Relaxed structures from a DFT study of Sb on Si's site in MoSi2 (P6222)

They can include metastable forms and reference structures, such as a clean host or a free molecule. Learned potentials proposed many of the starting structures, and made any amorphous part.

A periodic cell (Mo24SbSi47, net moment 1 μB), relaxed in DD-RSH-CAM:
72
Lattice="0 -7.9397 -6.5772 0 -7.9397 6.5772 -9.1679 0 -6.5772" pbc="T T T"
Si -8.024 -8.599 -10.959
Mo -8.015 -9.919 -8.774
Si -5.713 -8.588 -8.773
Si -8.045 -7.286 -8.768
Mo -5.723 -5.95 -8.761
Si -8.002 -4.614 -8.754
Sb -9.16 -14.596 -6.576
Si -6.801 -13.174 -6.56
Mo -4.577 -11.898 -6.575
Si -6.867 -10.592 -6.578
Si -4.605 -9.244 -6.586
Mo -2.36 -7.958 -6.574
Mo -6.882 -7.946 -6.572
Si -4.585 -6.654 -6.581
Si -9.162 -6.648 -6.579
Si -6.879 -5.269 -6.58
Mo -4.588 -3.964 -6.568
Si -6.856 -2.665 -6.582
Si -5.714 -15.219 -4.386
Si -5.732 -12.554 -4.365
Si -8.002 -11.259 -4.38
Si -3.42 -11.254 -4.389
Mo -5.725 -9.921 -4.386
Mo -1.146 -9.936 -4.375
Si -8.04 -8.618 -4.412
Si -3.474 -8.607 -4.385
Si -5.717 -7.288 -4.39
Mo -8.013 -5.952 -4.403
Mo -3.441 -5.954 -4.387
Si -5.744 -4.618 -4.385
Si -1.169 -4.616 -4.374
Si -8.004 -3.315 -4.383
Si -3.425 -3.315 -4.385
Mo -5.726 -1.988 -4.384
Mo -7.992 -13.848 -4.32
Si -1.2 -7.332 -4.282
Mo -1.175 -13.866 -2.26
Si -7.977 -7.331 -2.298
Si -3.471 -15.223 -2.2
Si -3.432 -12.554 -2.212
Si -5.757 -11.258 -2.19
Si -1.175 -11.26 -2.198
Mo -8.031 -9.938 -2.212
Mo -3.438 -9.93 -2.198
Si -5.687 -8.612 -2.193
Si -1.125 -8.618 -2.164
Si -3.46 -7.29 -2.187
Mo -5.727 -5.953 -2.196
Mo -1.166 -5.955 -2.175
Si -7.994 -4.615 -2.2
Si -3.421 -4.62 -2.192
Si -5.751 -3.315 -2.193
Si -1.177 -3.32 -2.196
Mo -3.447 -1.988 -2.204
Si -2.372 -13.172 -0.021
Mo -0.002 -11.864 0.001
Si -2.283 -10.593 -0.004
Si -4.573 -9.249 0.002
Si -0.007 -9.238 -0.003
Mo -6.799 -7.983 -0.014
Mo -2.28 -7.941 0.009
Si -4.567 -6.658 -0.001
Si -2.307 -5.269 0
Mo -0.002 -3.972 0.004
Si -2.3 -2.662 -0.005
Si -0.005 -1.418 -0.003
Mo -1.153 -9.92 2.189
Si -3.454 -8.588 2.194
Si -1.133 -7.289 2.188
Mo -3.457 -5.954 2.182
Si -1.17 -4.612 2.177
Si -1.138 -8.603 4.381

A periodic cell (Mo24SbSi47, charge -1), relaxed in DD-RSH-CAM:
72
Lattice="0 -7.9397 -6.5772 0 -7.9397 6.5772 -9.1679 0 -6.5772" pbc="T T T"
Si -8.022 -8.597 -10.96
Mo -8.016 -9.922 -8.765
Si -5.721 -8.584 -8.777
Si -8.055 -7.286 -8.757
Mo -5.727 -5.954 -8.749
Si -8.019 -4.607 -8.74
Sb -9.145 -14.604 -6.551
Mo -4.58 -11.904 -6.571
Si -6.869 -10.606 -6.571
Si -4.611 -9.248 -6.583
Mo -6.888 -7.953 -6.564
Mo -2.367 -7.957 -6.582
Si -4.588 -6.661 -6.576
Si -6.885 -5.273 -6.573
Mo -4.593 -3.97 -6.562
Si -6.858 -2.678 -6.589
Si -6.791 -13.214 -6.531
Si -5.751 -15.206 -4.415
Si -5.75 -12.558 -4.357
Si -8.003 -11.265 -4.373
Si -3.426 -11.262 -4.386
Mo -1.151 -9.951 -4.367
Mo -5.723 -9.919 -4.377
Si -8.051 -8.623 -4.403
Si -3.475 -8.612 -4.384
Si -5.72 -7.295 -4.382
Mo -8.02 -5.959 -4.391
Mo -3.442 -5.959 -4.384
Si -5.749 -4.621 -4.38
Si -1.174 -4.619 -4.361
Si -8.011 -3.318 -4.376
Si -3.429 -3.321 -4.38
Mo -5.736 -1.991 -4.381
Mo -8.006 -13.807 -4.258
Si -1.196 -7.336 -4.271
Si -7.983 -7.347 -2.288
Si -3.482 -15.228 -2.2
Mo -1.176 -13.883 -2.25
Si -3.437 -12.564 -2.205
Si -5.764 -11.265 -2.188
Si -1.176 -11.272 -2.191
Mo -8.058 -9.956 -2.216
Mo -3.432 -9.942 -2.198
Si -5.681 -8.63 -2.198
Si -1.127 -8.63 -2.162
Si -3.458 -7.296 -2.181
Mo -5.722 -5.956 -2.196
Mo -1.194 -5.968 -2.155
Si -7.987 -4.623 -2.185
Si -3.43 -4.629 -2.185
Si -5.753 -3.318 -2.188
Si -1.187 -3.327 -2.19
Mo -3.456 -1.992 -2.198
Mo -6.763 -8.024 -0.077
Si -2.365 -13.181 -0.013
Mo -0.008 -11.867 -0.002
Si -2.287 -10.602 0
Si -4.568 -9.255 -0.001
Si -0.012 -9.239 0.002
Mo -2.276 -7.953 0.017
Si -4.576 -6.681 0.002
Si -0.003 -6.658 0.006
Si -2.319 -5.278 0.009
Mo -0.011 -3.975 0.01
Si -2.309 -2.669 -0.001
Si -0.001 -1.423 -0.001
Mo -1.163 -9.924 2.192
Si -3.469 -8.589 2.195
Si -1.14 -7.298 2.199
Mo -3.469 -5.959 2.193
Si -1.181 -4.618 2.187
Si -1.145 -8.609 4.391
